Crystal record: La2Cu4Zn2GaSn (C222)

This crystal was built from LaAu2ZnGa (I-4m2) by replacing 50% of the Ga by Sn in an ordered pattern, then replacing Au by Cu.

Method
The geometry is from r2SCAN (our DFT code, 500 eV cutoff) under symmetry constraints. Values from PBEsol (our DFT code) and the machine-learned potential PET-MAD-S 1.6 follow a separate relaxation.

Computing times, on virtual CPUs of a shared AMD EPYC server
Method | k-points | One run
r2SCAN (our DFT code) | 6×5×6 | 91 s on 1 CPU
PBEsol (our DFT code) | 6×5×6 | 51 s on 1 CPU
LAK (VASP) | 6×5×6 | not given
PET-MAD-S 1.6 | n/a | under 1 s on 1 CPU
One run is the wall time to compute the 10-atom cell from scratch, at fixed geometry with those k-points, plus any analysis of its bands, orbitals and charges, which differs between methods.

The density of states is a broadened average over interpolated bands, and can be 20% or more from the value at the Fermi level itself.

Structure
The crystal is orthorhombic (C222). Its primitive cell in extended XYZ format, in Å:
10
Lattice="4.3011 4.3011 0 4.2256 -4.2256 0 -2.1506 -2.1506 -5.2296" pbc="T T T"
Zn 4.244 -2.094 -2.615
Zn -0.019 -2.132 -2.615
Sn 2.094 -4.244 -2.615
Ga 2.132 0.019 -2.615
La 0.006 -0.006 0
La 4.258 0.043 0
Cu 2.111 -2.031 -1.224
Cu 2.153 2.069 -1.224
Cu 0.082 -0.002 -4.006
Cu 4.182 0.04 -4.006

Properties
Formation energy (eV/atom): r2SCAN gives −0.350, PBEsol gives −0.326, PET-MAD-S 1.6 gives −0.369
Volume per atom (Å³): r2SCAN gives 19.01, PBEsol gives 18.48, PET-MAD-S 1.6 gives 18.70
Bulk modulus (GPa): PET-MAD-S 1.6 gives 89
Density of states at E_F (states/eV per atom): r2SCAN gives 0.58, PBEsol gives 0.64
Highest phonon at Γ (cm⁻¹): r2SCAN gives 209, PBEsol gives 225, PET-MAD-S 1.6 gives 216

It has no band gap in r2SCAN.

Stability
At 0 K, r2SCAN finds a vibration that is very soft or unstable.